Relaxed structures: InGa2As2Sb

The amount of Si in strained InGa2As2Sb was varied, by putting it in place of one Ga atom in cells of 30 and 12 atoms. In each cell the atoms and the lattice normal to the strained plane relaxed.

InGa2As2Sb (Imm2), under -1% of biaxial strain in the (001) plane (on the ordered crystal's own axes), relaxed in PBEsol:
{"group": "Imm2", "cell": {"a": 4.149, "b": 12.535, "c": 6.0}, "sites": [["As", "4d", 0, 0.3234, 0.2613], ["Ga", "4d", 0, 0.1775, 0.9898], ["In", "2b", 0, 0.5, 0.0253], ["Sb", "2a", 0, 0, 0.2226]]}

Si substituting for Ga in InGa2As2Sb (Imm2), under -1% of biaxial strain in the (001) plane (on the ordered crystal's own axes), 10% Si, relaxed in PBEsol:
30
Lattice="6.279 6.2227 3.034 6.2565 -6.2227 -2.9882 -0.0226 8.2972 -6.022" pbc="T T T"
Sb 6.247 2.037 -7.679
In 6.23 4.12 -5.869
In 6.268 -0.025 -5.828
In 6.245 8.294 -5.826
As 4.029 -0.061 -4.407
As 8.472 0.024 -4.402
As 4.038 4.117 -4.428
As 8.442 4.164 -4.443
As 4.033 8.294 -4.425
As 8.466 8.262 -4.405
Ga 8.488 -2.06 -3.065
Ga 4.03 6.21 -3.061
Ga 8.518 10.344 -3.056
Ga 4.033 10.391 -3.065
Si 4.042 -2.071 -3.046
Ga 4.04 2.052 -3.024
Ga 8.473 2.12 -3.041
Ga 8.454 6.19 -3.019
Sb 6.23 -2.074 -1.673
Sb 6.272 10.401 -1.692
Sb 6.265 2.059 -1.638
Sb 6.231 6.244 -1.631
As 2.192 2.076 -1.425
As 10.314 2.14 -1.377
Ga 2.254 0.005 -0.056
Ga 10.321 0.014 -0.001
In 6.256 4.153 0.158
In 6.283 8.352 0.161
As 8.517 4.141 1.562
As 4.04 4.174 1.585

Si substituting for Ga in InGa2As2Sb (Imm2), under -1% of biaxial strain in the (001) plane (on the ordered crystal's own axes), 25% Si, relaxed in PBEsol:
12
Lattice="-6.2724 -2.0657 -2.9967 -6.263 2.0658 2.9777 -0.0094 4.1656 -5.9969" pbc="T T T"
Sb -6.327 2.07 -7.684
In -6.275 4.193 -5.869
In -6.298 -0.004 -5.822
As -4.007 4.146 -4.466
As -8.504 4.187 -4.412
Ga -8.498 2.096 -3.06
Ga -4.014 2.064 -3.063
Sb -6.255 2.094 -1.7
As -10.334 2.091 -1.455
As -2.223 2.045 -1.371
Ga -10.312 0.03 -0.102
Si -2.227 -0.009 -0.085
